Relaxed structures: NaAgS

In NaAgS at 8 GPa, every S atom was replaced by O, Se or Te. Each began in the structure of NaAgS, and the atoms and the lattice relaxed at 8 GPa within its symmetry.

NaAgS (Pnma), at 8 GPa, relaxed in r2SCAN (VASP):
{"group": "Pnma", "cell": {"a": 6.709, "b": 3.936, "c": 7.713}, "sites": [["Ag", "4c", 0.1396, 0.75, 0.0588], ["Na", "4c", 0.0374, 0.75, 0.6746], ["S", "4c", 0.2456, 0.75, 0.3704]]}

NaAgS (Pnma), at 8 GPa, relaxed in PBEsol+D3(BJ) (SIESTA):
{"group": "Pnma", "cell": {"a": 6.54, "b": 3.896, "c": 7.6}, "sites": [["Ag", "4c", 0.1425, 0.75, 0.0589], ["Na", "4c", 0.0364, 0.75, 0.6765], ["S", "4c", 0.2448, 0.75, 0.3716]]}

NaAgO (Pnma), at 8 GPa, relaxed in r2SCAN (VASP):
{"group": "Pnma", "cell": {"a": 6.56, "b": 3.053, "c": 7.656}, "sites": [["Ag", "4c", 0.1824, 0.75, 0.0284], ["Na", "4c", 0.017, 0.75, 0.699], ["O", "4c", 0.2427, 0.75, 0.3095]]}

NaAgO (Pnma), at 8 GPa, relaxed in PBE (VASP):
{"group": "Pnma", "cell": {"a": 6.715, "b": 3.079, "c": 7.707}, "sites": [["Ag", "4c", 0.1813, 0.75, 0.0276], ["Na", "4c", 0.0162, 0.75, 0.6977], ["O", "4c", 0.2422, 0.75, 0.3088]]}

NaAgSe (Pnma), at 8 GPa, relaxed in r2SCAN (VASP):
{"group": "Pnma", "cell": {"a": 6.89, "b": 4.092, "c": 7.939}, "sites": [["Ag", "4c", 0.1327, 0.75, 0.056], ["Na", "4c", 0.0395, 0.75, 0.6788], ["Se", "4c", 0.2419, 0.75, 0.3717]]}

NaAgSe (Pnma), at 8 GPa, relaxed in PBE (VASP):
{"group": "Pnma", "cell": {"a": 6.931, "b": 4.133, "c": 7.975}, "sites": [["Ag", "4c", 0.1343, 0.75, 0.0561], ["Na", "4c", 0.0385, 0.75, 0.6784], ["Se", "4c", 0.2441, 0.75, 0.3719]]}

NaAgTe (Pnma), at 8 GPa, relaxed in r2SCAN (VASP):
{"group": "Pnma", "cell": {"a": 7.284, "b": 4.358, "c": 8.174}, "sites": [["Ag", "4c", 0.1246, 0.75, 0.0557], ["Na", "4c", 0.0349, 0.75, 0.6891], ["Te", "4c", 0.2413, 0.75, 0.3784]]}

NaAgTe (Pnma), at 8 GPa, relaxed in PBE (VASP):
{"group": "Pnma", "cell": {"a": 7.292, "b": 4.395, "c": 8.206}, "sites": [["Ag", "4c", 0.1272, 0.75, 0.0564], ["Na", "4c", 0.0344, 0.75, 0.6898], ["Te", "4c", 0.242, 0.75, 0.3793]]}

NaAgTe (Pnma), at 8 GPa, relaxed in PBEsol+D3(BJ) (SIESTA):
{"group": "Pnma", "cell": {"a": 6.948, "b": 4.31, "c": 8.131}, "sites": [["Ag", "4c", 0.1291, 0.75, 0.0585], ["Na", "4c", 0.0421, 0.75, 0.7011], ["Te", "4c", 0.2284, 0.75, 0.3845]]}
